Relaxed structures: GaBNSb

In GaBNSb, a fraction x of the Sb atoms was replaced by As. Every composition used one cell of 8 atoms with 2 of these sites, and the atoms and the lattice relaxed.

GaBNSb (Cm), relaxed in r2SCAN (our DFT code):
{"group": "Cm", "cell": {"a": 5.984, "b": 3.457, "c": 5.833, "beta": 90.03}, "sites": [["B", "2a", 0.3334, 0, 0.9293], ["Ga", "2a", 0.0001, 0, 0.5578], ["N", "2a", 0.3335, 0, 0.6614], ["Sb", "2a", 0.4997, 0.5, 0.1015]]}

GaBNSb (Cm), relaxed in PBEsol (our DFT code):
{"group": "Cm", "cell": {"a": 5.955, "b": 3.445, "c": 5.827, "beta": 90.02}, "sites": [["B", "2a", 0.334, 0, 0.9282], ["Ga", "2a", 0.4996, 0.5, 0.5583], ["N", "2a", 0.3332, 0, 0.6616], ["Sb", "2a", 0.4998, 0.5, 0.102]]}

GaBNSb (Cm), relaxed in BEEF-vdW (VASP):
{"group": "Cm", "cell": {"a": 6.061, "b": 3.508, "c": 5.923, "beta": 90.03}, "sites": [["B", "2a", 0.3343, 0, 0.9276], ["Ga", "2a", 0.4993, 0.5, 0.5577], ["N", "2a", 0.3331, 0, 0.6648], ["Sb", "2a", 0.4999, 0.5, 0.0999]]}

GaBNSb (Cm), relaxed in HSE06 (our DFT code):
{"group": "Cm", "cell": {"a": 5.969, "b": 3.44, "c": 5.813, "beta": 90.0}, "sites": [["B", "2a", 0.1672, 0.5, 0.9304], ["Ga", "2a", 0.4996, 0.5, 0.5579], ["N", "2a", 0.1665, 0.5, 0.6609], ["Sb", "2a", 0.4999, 0.5, 0.1008]]}

GaBNSb (Cm), relaxed in HISS (our DFT code):
{"group": "Cm", "cell": {"a": 5.933, "b": 3.416, "c": 5.774, "beta": 90.04}, "sites": [["B", "2a", 0.1671, 0.5, 0.9319], ["Ga", "2a", 0.5, 0.5, 0.5571], ["N", "2a", 0.1669, 0.5, 0.6601], ["Sb", "2a", 0.4994, 0.5, 0.1009]]}

Ga2B2N2SbAs (Cm), relaxed in PBEsol (our DFT code):
{"group": "Cm", "cell": {"a": 12.717, "b": 3.343, "c": 5.829, "beta": 117.19}, "sites": [["As", "2a", 0.4551, 0, 0.4506], ["B", "2a", 0.0264, 0, 0.6836], ["B", "2a", 0.0348, 0.5, 0.2131], ["Ga", "2a", 0.2195, 0.5, 0.722], ["Ga", "2a", 0.2304, 0, 0.2277], ["N", "2a", 0.1649, 0, 0.8317], ["N", "2a", 0.1728, 0.5, 0.3397], ["Sb", "2a", 0.446, 0.5, 0.9482]]}

Ga2B2N2SbAs (Cm), relaxed in BEEF-vdW (VASP):
{"group": "Cm", "cell": {"a": 12.909, "b": 3.398, "c": 5.927, "beta": 117.18}, "sites": [["As", "2a", 0.4558, 0, 0.4517], ["B", "2a", 0.0271, 0, 0.6843], ["B", "2a", 0.0345, 0.5, 0.2133], ["Ga", "2a", 0.22, 0.5, 0.722], ["Ga", "2a", 0.2303, 0, 0.2278], ["N", "2a", 0.164, 0, 0.8297], ["N", "2a", 0.1711, 0.5, 0.3387], ["Sb", "2a", 0.4471, 0.5, 0.9491]]}

Ga2B2N2SbAs (Cm), relaxed in HSE06 (our DFT code):
{"group": "Cm", "cell": {"a": 12.7, "b": 3.351, "c": 5.825, "beta": 117.17}, "sites": [["As", "2a", 0.4552, 0, 0.451], ["B", "2a", 0.0263, 0, 0.6837], ["B", "2a", 0.034, 0.5, 0.2116], ["Ga", "2a", 0.2195, 0.5, 0.7217], ["Ga", "2a", 0.2298, 0, 0.2274], ["N", "2a", 0.1654, 0, 0.8321], ["N", "2a", 0.1731, 0.5, 0.3396], ["Sb", "2a", 0.4467, 0.5, 0.9496]]}

Ga2B2N2SbAs (Cm), relaxed in HISS (our DFT code):
{"group": "Cm", "cell": {"a": 12.614, "b": 3.335, "c": 5.781, "beta": 117.16}, "sites": [["As", "2a", 0.4547, 0, 0.4511], ["B", "2a", 0.0258, 0, 0.6831], ["B", "2a", 0.0334, 0.5, 0.2104], ["Ga", "2a", 0.2198, 0.5, 0.7219], ["Ga", "2a", 0.2299, 0, 0.2277], ["N", "2a", 0.1659, 0, 0.8322], ["N", "2a", 0.1736, 0.5, 0.3397], ["Sb", "2a", 0.4468, 0.5, 0.9506]]}

GaBNAs (P3m1), relaxed in r2SCAN (our DFT code):
{"group": "P3m1", "cell": {"a": 3.277, "c": 5.479}, "sites": [["As", "1b", "1/3", "2/3", 0.0973], ["B", "1a", 0, 0, 0.9494], ["Ga", "1b", "1/3", "2/3", 0.5415], ["N", "1a", 0, 0, 0.6618]]}

GaBNAs (started in P3m1), relaxed in BEEF-vdW (VASP):
{"group": "Cm", "cell": {"a": 5.748, "b": 3.318, "c": 5.552, "beta": 90.03}, "sites": [["As", "2a", 0.0003, 0, 0.0958], ["B", "2a", 0.167, 0.5, 0.9487], ["Ga", "2a", 0.4996, 0.5, 0.5411], ["N", "2a", 0.1665, 0.5, 0.6644]]}

GaBNAs (P3m1), relaxed in HSE06 (our DFT code):
{"group": "P3m1", "cell": {"a": 3.272, "c": 5.478}, "sites": [["As", "1a", 0, 0, 0.0966], ["B", "1c", "2/3", "1/3", 0.9489], ["Ga", "1a", 0, 0, 0.5425], ["N", "1c", "2/3", "1/3", 0.6619]]}

GaBNAs (P3m1), relaxed in HISS (our DFT code):
{"group": "P3m1", "cell": {"a": 3.252, "c": 5.446}, "sites": [["As", "1c", "2/3", "1/3", 0.903], ["B", "1b", "1/3", "2/3", 0.0508], ["Ga", "1c", "2/3", "1/3", 0.4575], ["N", "1b", "1/3", "2/3", 0.3388]]}
